Relaxed structures: Mn4SnO8

In Mn4SnO8, one O atom in 16 (site 2 of 3) was replaced by P or S. All runs used one cell of 26 atoms, in which the atoms and the lattice relaxed.

Mn4SnO8 (C2/m), spin-polarized, not the ground state, relaxed in HSE06:
{"group": "C2/m", "cell": {"a": 10.243, "b": 5.6, "c": 5.746, "beta": 91.71}, "sites": [["Mn", "4g", 0, 0.2569, 0], ["Mn", "4i", 0.2179, 0.5, 0.4474], ["O", "4i", 0.0745, 0, 0.1773], ["O", "4i", 0.0864, 0.5, 0.1628], ["O", "8j", 0.1459, 0.232, 0.612], ["Sn", "2c", 0, 0, 0.5]]}

Mn4SnO8 (C2/m), spin-polarized, not the ground state, relaxed in r2SCAN+rVV10:
{"group": "C2/m", "cell": {"a": 10.047, "b": 5.631, "c": 5.436, "beta": 92.97}, "sites": [["Mn", "4g", 0, 0.2574, 0], ["Mn", "4i", 0.2164, 0.5, 0.559], ["O", "4i", 0.0893, 0, 0.8406], ["O", "4i", 0.0907, 0.5, 0.8411], ["O", "8j", 0.141, 0.2337, 0.3697], ["Sn", "2c", 0, 0, 0.5]]}

Mn4SnO8 (C2/m), spin-polarized, not the ground state, relaxed in PBE0:
{"group": "C2/m", "cell": {"a": 10.236, "b": 5.599, "c": 5.737, "beta": 91.58}, "sites": [["Mn", "4g", 0, 0.2569, 0], ["Mn", "4i", 0.2179, 0.5, 0.4474], ["O", "4i", 0.0749, 0, 0.1769], ["O", "4i", 0.0865, 0.5, 0.1626], ["O", "8j", 0.1458, 0.232, 0.6123], ["Sn", "2c", 0, 0, 0.5]]}

P substituting for O (site 2 of 3) in Mn4SnO8 (C2/m), 1 in 16, spin-polarized, not the ground state, relaxed in HSE06:
26
Lattice="0 5.9728 0 -4.7145 -2.9864 -1.8754 -2.042 0 10.4724" pbc="T T T"
O -3.908 0 -0.74
O -4.003 2.986 -0.552
Mn -2.344 2.986 0.722
Mn -3.528 0 1.34
O -2.075 1.22 1.53
O -2.075 4.753 1.53
O -4.771 -1.405 1.78
O -4.771 1.405 1.78
Sn -0.892 0 2.654
P -2.787 2.986 4.029
O -4.885 0 4.138
O -1.88 0 4.495
O -4.264 2.986 4.57
Mn -1.094 1.567 5.262
Mn -1.094 4.405 5.262
Mn -3.966 0 6.133
Sn -5.921 2.986 6.111
O -2.171 1.353 6.796
O -2.171 4.62 6.796
O -4.903 -1.593 7.169
O -4.903 1.593 7.169
Mn -3.27 2.986 7.689
Mn -6.464 -1.453 8.648
Mn -6.464 1.453 8.648
O -2.475 0 9.568
O -2.797 2.986 9.708

P substituting for O (site 2 of 3) in Mn4SnO8 (C2/m), 1 in 16, spin-polarized, not the ground state, relaxed in PBEsol:
26
Lattice="0 5.9376 0 -4.6336 -2.9688 -1.8371 -2.0624 0 10.398" pbc="T T T"
O -3.887 0 -0.673
O -3.88 2.969 -0.53
Mn -2.282 2.969 0.748
Mn -3.478 0 1.305
O -2.011 1.22 1.448
O -2.011 4.717 1.448
O -4.685 -1.383 1.833
O -4.685 1.383 1.833
Sn -0.867 0 2.645
P -2.663 2.969 4.079
O -4.868 0 4.21
O -1.925 0 4.461
O -4.203 2.969 4.561
Mn -1.156 1.592 5.214
Mn -1.156 4.345 5.214
Mn -3.935 0 6.114
Sn -5.839 2.969 6.058
O -2.244 1.364 6.744
O -2.244 4.573 6.744
O -4.824 -1.571 7.167
O -4.824 1.571 7.167
Mn -3.28 2.969 7.616
Mn -6.424 -1.455 8.608
Mn -6.424 1.455 8.608
O -2.507 0 9.478
O -2.808 2.969 9.591

P substituting for O (site 2 of 3) in Mn4SnO8 (C2/m), 1 in 16, spin-polarized, not the ground state, relaxed in r2SCAN:
26
Lattice="0 5.9998 0 -4.6646 -2.9999 -1.8572 -2.0437 0 10.4296" pbc="T T T"
O -3.886 0 -0.701
O -3.918 3 -0.531
Mn -2.311 3 0.782
Mn -3.481 0 1.305
O -2.01 1.22 1.474
O -2.01 4.78 1.474
O -4.705 -1.411 1.799
O -4.705 1.411 1.799
Sn -0.861 0 2.645
P -2.711 3 4.034
O -4.865 0 4.148
O -1.894 0 4.468
O -4.207 3 4.57
Mn -1.127 1.59 5.228
Mn -1.127 4.409 5.228
Mn -3.959 0 6.113
Sn -5.878 3 6.084
O -2.194 1.365 6.763
O -2.194 4.635 6.763
O -4.874 -1.593 7.156
O -4.874 1.593 7.156
Mn -3.271 3 7.676
Mn -6.435 -1.466 8.626
Mn -6.435 1.466 8.626
O -2.502 0 9.519
O -2.819 3 9.664

P substituting for O (site 2 of 3) in Mn4SnO8 (C2/m), 1 in 16, spin-polarized, not the ground state, relaxed in r2SCAN+rVV10:
26
Lattice="0 5.9959 0 -4.6333 -2.9979 -1.8573 -2.0084 0 10.3756" pbc="T T T"
O -3.856 0 -0.703
O -3.869 2.998 -0.54
Mn -2.302 2.998 0.818
Mn -3.432 0 1.281
O -1.958 1.216 1.445
O -1.958 4.78 1.445
O -4.642 -1.414 1.784
O -4.642 1.414 1.784
Sn -0.833 0 2.635
P -2.679 2.998 3.988
O -4.815 0 4.121
O -1.88 0 4.442
O -4.183 2.998 4.513
Mn -1.106 1.588 5.203
Mn -1.106 4.407 5.203
Sn -5.835 2.998 6.045
Mn -3.924 0 6.073
O -2.178 1.367 6.727
O -2.178 4.629 6.727
O -4.835 -1.59 7.113
O -4.835 1.59 7.113
Mn -3.247 2.998 7.646
Mn -6.386 -1.465 8.578
Mn -6.386 1.465 8.578
O -2.493 0 9.473
O -2.795 2.998 9.621

P substituting for O (site 2 of 3) in Mn4SnO8 (C2/m), 1 in 16, spin-polarized, not the ground state, relaxed in PBE0:
26
Lattice="0 5.97 0 -4.7144 -2.985 -1.875 -2.0427 0 10.4724" pbc="T T T"
O -3.908 0 -0.74
O -4.002 2.985 -0.553
Mn -2.343 2.985 0.719
Mn -3.528 0 1.342
O -2.076 1.22 1.533
O -2.076 4.75 1.533
O -4.771 -1.405 1.781
O -4.771 1.405 1.781
Sn -0.891 0 2.654
P -2.791 2.985 4.028
O -4.884 0 4.137
O -1.88 0 4.495
O -4.266 2.985 4.571
Mn -1.094 1.566 5.262
Mn -1.094 4.404 5.262
Mn -3.968 0 6.132
Sn -5.923 2.985 6.111
O -2.171 1.353 6.795
O -2.171 4.618 6.795
O -4.904 -1.592 7.169
O -4.904 1.592 7.169
Mn -3.269 2.985 7.688
Mn -6.464 -1.452 8.649
Mn -6.464 1.452 8.649
O -2.476 0 9.568
O -2.796 2.985 9.709

S substituting for O (site 2 of 3) in Mn4SnO8 (C2/m), 1 in 16, spin-polarized, not the ground state, relaxed in HSE06:
26
Lattice="0 5.6395 0 -4.9897 -2.8198 -1.4502 -3.4194 0 11.3038" pbc="T T T"
O -4.378 0 -0.371
O -4.583 2.82 -0.279
Mn -3.555 0 1.51
O -2.103 1.285 1.677
O -2.103 4.354 1.677
O -4.557 -1.498 2.173
O -4.557 1.498 2.173
Mn -3.154 2.82 2.155
Sn -0.895 0 2.765
Mn -6.533 -1.414 4.334
Mn -6.533 1.414 4.334
O -1.862 0 4.551
S -2.821 2.82 4.595
O -6.016 0 5.415
O -6.223 2.82 5.584
Sn -7.57 2.82 7.106
Mn -5.289 0 7.475
O -3.86 1.294 7.588
O -3.86 4.345 7.588
O -6.313 -1.517 8.118
O -6.313 1.517 8.118
Mn -4.866 2.82 8.225
O -3.868 0 10.128
O -4.05 2.82 10.181
Mn -3.437 1.447 11.29
Mn -3.437 4.193 11.29

S substituting for O (site 2 of 3) in Mn4SnO8 (C2/m), 1 in 16, spin-polarized, not the ground state, relaxed in PBEsol:
26
Lattice="0 5.6479 0 -4.8589 -2.8239 -1.6235 -2.7903 0 10.7985" pbc="T T T"
O -4.249 0 -0.525
O -4.316 2.824 -0.479
Mn -0.028 1.449 -0.003
Mn -0.028 4.199 -0.003
Mn -3.423 0 1.3
O -1.955 1.296 1.423
O -1.955 4.352 1.423
O -4.405 -1.495 2.043
O -4.405 1.495 2.043
Mn -2.991 2.824 1.976
Sn -0.842 0 2.662
Mn -6.053 -1.409 3.892
Mn -6.053 1.409 3.892
S -2.416 2.824 4.273
O -1.855 0 4.412
O -5.465 0 4.964
O -5.511 2.824 5.07
Sn -6.913 2.824 6.544
Mn -4.706 0 6.945
O -3.266 1.309 7.082
O -3.266 4.338 7.082
O -5.721 -1.505 7.663
O -5.721 1.505 7.663
Mn -4.264 2.824 7.774
O -3.401 0 9.69
O -3.439 2.824 9.673

S substituting for O (site 2 of 3) in Mn4SnO8 (C2/m), 1 in 16, spin-polarized, not the ground state, relaxed in r2SCAN:
26
Lattice="0 5.6779 0 -4.8892 -2.839 -1.5894 -2.9208 0 10.9103" pbc="T T T"
O -4.264 0 -0.498
O -4.36 2.839 -0.434
Mn -3.443 0 1.346
O -1.973 1.295 1.488
O -1.973 4.383 1.488
Mn -3.016 2.839 2.004
O -4.439 -1.508 2.061
O -4.439 1.508 2.061
Sn -0.837 0 2.678
Mn -6.15 -1.419 3.979
Mn -6.15 1.419 3.979
O -1.845 0 4.424
S -2.526 2.839 4.362
O -5.578 0 5.06
O -5.676 2.839 5.191
Sn -7.065 2.839 6.663
Mn -4.842 0 7.065
O -3.397 1.308 7.202
O -3.397 4.37 7.202
O -5.866 -1.521 7.758
O -5.866 1.521 7.758
Mn -4.401 2.839 7.871
O -3.502 0 9.784
O -3.575 2.839 9.787
Mn -2.937 1.459 10.901
Mn -2.937 4.219 10.901

S substituting for O (site 2 of 3) in Mn4SnO8 (C2/m), 1 in 16, spin-polarized, not the ground state, relaxed in r2SCAN+rVV10:
26
Lattice="0 5.6814 0 -4.8308 -2.8407 -1.6355 -2.7252 0 10.7344" pbc="T T T"
O -4.188 0 -0.55
O -4.254 2.841 -0.488
Mn -3.384 0 1.281
O -1.91 1.295 1.415
O -1.91 4.386 1.415
Mn -2.947 2.841 1.934
O -4.373 -1.509 2.012
O -4.373 1.509 2.012
Sn -0.813 0 2.643
Mn -5.998 -1.419 3.842
Mn -5.998 1.419 3.842
S -2.426 2.841 4.266
O -1.835 0 4.372
O -5.394 0 4.911
O -5.455 2.841 5.029
Sn -6.85 2.841 6.484
Mn -4.656 0 6.888
O -3.207 1.311 7.038
O -3.207 4.37 7.038
O -5.677 -1.519 7.605
O -5.677 1.519 7.605
Mn -4.209 2.841 7.721
O -3.353 0 9.634
O -3.39 2.841 9.62
Mn -2.735 1.46 10.727
Mn -2.735 4.222 10.727

S substituting for O (site 2 of 3) in Mn4SnO8 (C2/m), 1 in 16, spin-polarized, not the ground state, relaxed in PBE0:
26
Lattice="0 5.6384 0 -4.9901 -2.8192 -1.443 -3.4386 0 11.3134" pbc="T T T"
O -4.381 0 -0.363
O -4.589 2.819 -0.27
Mn -3.562 0 1.52
O -2.108 1.286 1.683
O -2.108 4.353 1.683
O -4.563 -1.498 2.183
O -4.563 1.498 2.183
Mn -3.159 2.819 2.163
Sn -0.9 0 2.767
Mn -6.542 -1.414 4.344
Mn -6.542 1.414 4.344
O -1.864 0 4.555
S -2.834 2.819 4.602
O -6.028 0 5.428
O -6.239 2.819 5.597
Sn -7.586 2.819 7.119
Mn -5.305 0 7.487
O -3.875 1.295 7.595
O -3.875 4.344 7.595
O -6.329 -1.516 8.132
O -6.329 1.516 8.132
Mn -4.88 2.819 8.233
O -3.882 0 10.135
O -4.062 2.819 10.187
Mn -3.454 1.446 11.298
Mn -3.454 4.192 11.298
